Relaxed structures: Nb2Co3Si

Superlattices of Nb2Co3Si and Nb2Co3Ge were built with (0001) interfaces. Each has n planes of Si and then n of Ge, and n was varied. Each stands free: its atoms and lattice relaxed, so the two kinds of layer share one in-plane lattice. The two pure crystals are given unstrained, in the same structure.

Nb2Co3Si (P63/mmc), relaxed in r2SCAN (VASP):
{"group": "P6_3/mmc", "cell": {"a": 4.819, "c": 7.493}, "sites": [["Co", "6h", 0.1697, 0.3395, 0.75], ["Nb", "4f", "1/3", "2/3", 0.0606], ["Si", "2a", 0, 0, 0]]}

Nb2Co3Si (P63/mmc), relaxed in PBEsol (GPAW):
{"group": "P6_3/mmc", "cell": {"a": 4.808, "c": 7.463}, "sites": [["Co", "6h", 0.1701, 0.3401, 0.75], ["Nb", "4f", "1/3", "2/3", 0.0608], ["Si", "2a", 0, 0, 0]]}

Nb4Co6SiGe (P-3m1), 1 + 1 superlattice, relaxed in PBEsol (GPAW):
{"group": "P-3m1", "cell": {"a": 4.823, "c": 7.518}, "sites": [["Co", "6i", 0.171, 0.3421, 0.7448], ["Ge", "1a", 0, 0, 0], ["Nb", "2d", "1/3", "2/3", 0.0628], ["Nb", "2d", "1/3", "2/3", 0.4399], ["Si", "1b", 0, 0, 0.5]]}

Nb4Co6SiGe (P-6m2), 2 + 2 superlattice, relaxed in PBEsol (GPAW):
{"group": "P-6m2", "cell": {"a": 4.824, "c": 15.03}, "sites": [["Co", "3j", 0.343, 0.1715, 0], ["Co", "3k", 0.3412, 0.1706, 0.5], ["Co", "6n", 0.1711, 0.3421, 0.2541], ["Ge", "2g", 0, 0, 0.1269], ["Nb", "2h", "1/3", "2/3", 0.0943], ["Nb", "2h", "1/3", "2/3", 0.4059], ["Nb", "2i", "2/3", "1/3", 0.1557], ["Nb", "2i", "2/3", "1/3", 0.3444], ["Si", "2g", 0, 0, 0.3769]]}

Nb2Co3Ge (P63/mmc), relaxed in r2SCAN (VASP):
{"group": "P6_3/mmc", "cell": {"a": 4.855, "c": 7.598}, "sites": [["Co", "6h", 0.172, 0.3439, 0.75], ["Ge", "2a", 0, 0, 0], ["Nb", "4f", "1/3", "2/3", 0.0618]]}
